Relaxed structures: Sc5InN6

One point defect at a time was put into Sc5InN6: N vacancy (site 1 of 3); Sc vacancy (site 3 of 3). The perfect cell has 48 atoms. Its lattice was held, and the atoms relaxed.

A neutral N vacancy (site 1 of 3) in Sc5InN6 (P-3m1), 48-atom cell, relaxed in r2SCAN (VASP):
{"group": "P3m1", "cell": {"a": 6.429, "c": 15.655}, "sites": [["In", "1a", 0, 0, 0.5008], ["In", "3d", 0.0023, 0.5012, 0.5018], ["N", "1a", 0, 0, 0.7506], ["N", "1b", "1/3", "2/3", 0.0843], ["N", "1b", "1/3", "2/3", 0.5871], ["N", "1c", "2/3", "1/3", 0.4109], ["N", "1c", "2/3", "1/3", 0.9175], ["N", "3d", 0.0001, 0.5001, 0.2495], ["N", "3d", 0.1655, 0.331, 0.4111], ["N", "3d", 0.167, 0.3339, 0.9172], ["N", "3d", 0.3314, 0.1657, 0.0843], ["N", "3d", 0.3338, 0.1669, 0.5866], ["N", "3d", 0.5001, 0.0001, 0.7505], ["Sc", "1a", 0, 0, 0.0001], ["Sc", "1b", "1/3", "2/3", 0.3297], ["Sc", "1b", "1/3", "2/3", 0.8347], ["Sc", "1c", "2/3", "1/3", 0.1657], ["Sc", "1c", "2/3", "1/3", 0.6693], ["Sc", "3d", 0.1665, 0.333, 0.6695], ["Sc", "3d", 0.1711, 0.3422, 0.1618], ["Sc", "3d", 0.3328, 0.1664, 0.8346], ["Sc", "3d", 0.343, 0.1715, 0.3351], ["Sc", "3d", 0.501, 0.002, 0.9982]]}

A neutral N vacancy (site 1 of 3) in Sc5InN6 (P-3m1), 48-atom cell, relaxed in PBEsol (VASP):
{"group": "P3m1", "cell": {"a": 6.385, "c": 15.532}, "sites": [["In", "1a", 0, 0, 0.5009], ["In", "3d", 0.0024, 0.5012, 0.5017], ["N", "1a", 0, 0, 0.751], ["N", "1b", "1/3", "2/3", 0.0843], ["N", "1b", "1/3", "2/3", 0.588], ["N", "1c", "2/3", "1/3", 0.41], ["N", "1c", "2/3", "1/3", 0.9177], ["N", "3d", 0.0002, 0.5001, 0.2492], ["N", "3d", 0.1654, 0.3309, 0.4103], ["N", "3d", 0.167, 0.334, 0.9173], ["N", "3d", 0.3313, 0.1656, 0.0842], ["N", "3d", 0.3339, 0.1669, 0.5874], ["N", "3d", 0.5001, 0.0002, 0.7509], ["Sc", "1a", 0, 0, 0], ["Sc", "1b", "1/3", "2/3", 0.3292], ["Sc", "1b", "1/3", "2/3", 0.8349], ["Sc", "1c", "2/3", "1/3", 0.1655], ["Sc", "1c", "2/3", "1/3", 0.6697], ["Sc", "3d", 0.1665, 0.3331, 0.6699], ["Sc", "3d", 0.1711, 0.3422, 0.1616], ["Sc", "3d", 0.3328, 0.1664, 0.8347], ["Sc", "3d", 0.3432, 0.1716, 0.3348], ["Sc", "3d", 0.501, 0.002, 0.9982]]}

A neutral Sc vacancy (site 3 of 3) in Sc5InN6 (P-3m1), 48-atom cell, spin-polarized, relaxed in r2SCAN (VASP):
{"group": "P-3m1", "cell": {"a": 6.429, "c": 15.655}, "sites": [["In", "1b", 0, 0, 0.5], ["In", "3f", 0, 0.5, 0.5], ["N", "2c", 0, 0, 0.2478], ["N", "2d", "1/3", "2/3", 0.0819], ["N", "2d", "1/3", "2/3", 0.5875], ["N", "6i", 0.0013, 0.5006, 0.2503], ["N", "6i", 0.1664, 0.3329, 0.4122], ["N", "6i", 0.1754, 0.3507, 0.912], ["Sc", "2d", "1/3", "2/3", 0.3292], ["Sc", "2d", "1/3", "2/3", 0.8323], ["Sc", "3e", 0, 0.5, 0], ["Sc", "6i", 0.1634, 0.3268, 0.1609], ["Sc", "6i", 0.1663, 0.3326, 0.669]]}

A neutral Sc vacancy (site 3 of 3) in Sc5InN6 (P-3m1), 48-atom cell, spin-polarized, relaxed in PBEsol (VASP) (doubtful):
{"group": "P-3m1", "cell": {"a": 6.385, "c": 15.532}, "sites": [["In", "1b", 0, 0, 0.5], ["In", "3f", 0, 0.5, 0.5], ["N", "2c", 0, 0, 0.2475], ["N", "2d", "1/3", "2/3", 0.0818], ["N", "2d", "1/3", "2/3", 0.5883], ["N", "6i", 0.0019, 0.501, 0.2502], ["N", "6i", 0.1664, 0.3328, 0.4115], ["N", "6i", 0.1754, 0.3508, 0.912], ["Sc", "2d", "1/3", "2/3", 0.3288], ["Sc", "2d", "1/3", "2/3", 0.8332], ["Sc", "3e", 0, 0.5, 0], ["Sc", "6i", 0.1632, 0.3264, 0.1605], ["Sc", "6i", 0.1664, 0.3328, 0.6696]]}
